Monoclinic LiTa3O8 from first principles

This crystal was modelled from LiNb3O8 (Cm) by replacing Nb by Ta.

Method
Structure relaxed by r2SCAN in our DFT code. Also run on that structure: the hybrid HSE06 (VASP). Relaxed separately: PBEsol (our DFT code).

Computing times, on virtual CPUs of a shared AMD EPYC server
Method | k-points | One run
r2SCAN (our DFT code) | 7×7×4 | 81 s on 1 CPU
PBEsol (our DFT code) | 7×7×4 | 61 s on 1 CPU
r2SCAN+D3(BJ)-ATM (our DFT code) | 7×7×4 | 60 s on 1 CPU
SCAN+rVV10 (VASP) | 7×7×4 | not given
DD-r2SCANH (VASP) | 4×4×2 | not given
HSE06 (VASP) | 4×4×2 | not given
One run is the wall time to compute the 12-atom cell from scratch, at fixed geometry with those k-points, plus any analysis of its bands, orbitals and charges, which differs between methods. One run of DD-r2SCANH (VASP) leaves out the run for its permittivity.

Structure
data_LiTa3O8
_symmetry_space_group_name_H-M 'Cm'
_symmetry_Int_Tables_number 8
_cell_length_a 12.958
_cell_length_b 3.847
_cell_length_c 6.729
_cell_angle_alpha 90
_cell_angle_beta 107.66
_cell_angle_gamma 90
loop_
_atom_site_label
_atom_site_fract_x
_atom_site_fract_y
_atom_site_fract_z
Li1 0.0053 0 0.0076
O1 0.0483 0 0.2951
O2 0.1345 0 0.9067
O3 0.2371 0 0.6329
O4 0.3194 0 0.3036
O5 0.4229 0 0.9051
O6 0.5426 0 0.5948
O7 0.8022 0 0.9885
O8 0.9196 0 0.6026
Ta1 0.0806 0 0.568
Ta2 0.2853 0 0.0106
Ta3 0.3821 0 0.6072

Properties
Property | Method and value
Band gap (eV) | r2SCAN gives 3.29, HSE06 gives 4.32, PBEsol gives 2.84
Formation energy (eV/atom) | r2SCAN gives −2.959, PBEsol gives −2.772
Volume per atom (Å³) | r2SCAN gives 13.32, PBEsol gives 13.30
Mean static permittivity | r2SCAN gives 19.9, PBEsol gives 21.0

In r2SCAN the gap is indirect; the valence edge is mainly O p; the conduction edge is mainly Ta d.

Experiment
A sample of this composition has been made, with a cell that fits C2/c (quoted by Menezes Filho et al., 2012).

Stability
At 0 K, r2SCAN finds no imaginary vibration at the zone centre.